Monoclinic Cd6SeS3Te2 from first principles

Cd6SeS3Te2 was derived from Cd3Se2Te (I-4m2; itself made from CdSe by substitution) by replacing 75% of the Se by S in an ordered pattern.

We optimised the atoms and lattice with plane-wave HSE06 in our DFT code, keeping the symmetry. For comparison we relaxed it with r2SCAN (our DFT code) and the machine-learned potential SevenNet-l3i5+D3(BJ).

Computing times, on virtual CPUs of a shared AMD EPYC server
Method | k-points | One run
HSE06 (our DFT code) | 3×3×3 | 2 min on 2 CPUs
r2SCAN (our DFT code) | 4×4×4 | 2.6 min on 1 CPU
r2SCAN+D4 (our DFT code) | 4×4×4 | 88 s on 2 CPUs
SevenNet-l3i5+D3(BJ) | n/a | under 1 s on 1 CPU
One run is the wall time to compute the 12-atom cell from scratch, at fixed geometry with those k-points, plus any analysis of its bands, orbitals and charges, which differs between methods. Semilocal runs correct the energies, forces and stresses of HSE06 (our DFT code) for a coarse k-mesh, and a single run's time leaves them out.

Spin-orbit coupling is left out of the properties listed below, though the crystal holds Te. The formation energy's elemental references include the S8 molecule. The HSE06 k-mesh is coarse, which can put its gap about 0.05 eV off.

Monoclinic, C2 (No. 5), with a = 6.170 Å, b = 18.352 Å, c = 6.169 Å, β = 90.0°
S 2b (0, 0.6719, 1/2), 2a (0, 0.1731, 0), 2b (0, 0.3257, 1/2)
Se 2a (0, 0.8268, 0)
Cd 4c (0.243, 0.4057, 0.259), 4c (0.250, 0.0970, 0.247), 4c (0.245, 0.2474, 0.744)
Te 2b (0, 0.0018, 1/2), 2a (0, 0.5008, 0)

Band gap (eV): HSE06 gives 1.39, r2SCAN gives 0.98
Formation energy (eV/atom): HSE06 gives −0.692, r2SCAN gives −0.701, SevenNet-l3i5+D3(BJ) gives −0.536
Volume per atom (Å³): HSE06 gives 29.11, r2SCAN gives 29.00, SevenNet-l3i5+D3(BJ) gives 28.72
Bulk modulus (GPa): SevenNet-l3i5+D3(BJ) gives 51
Harmonic-mean electron mass (m_e): r2SCAN gives 0.111
Harmonic-mean hole mass (m_e): r2SCAN gives 0.27

In HSE06 the gap is direct in this ordered cell. LDA in the program GPAW disagrees on the band gap, giving 0.27 eV. PBEsol in our DFT code disagrees on the band gap, giving 0.47 eV.

At 0 K, HSE06 finds no imaginary vibration at the zone centre.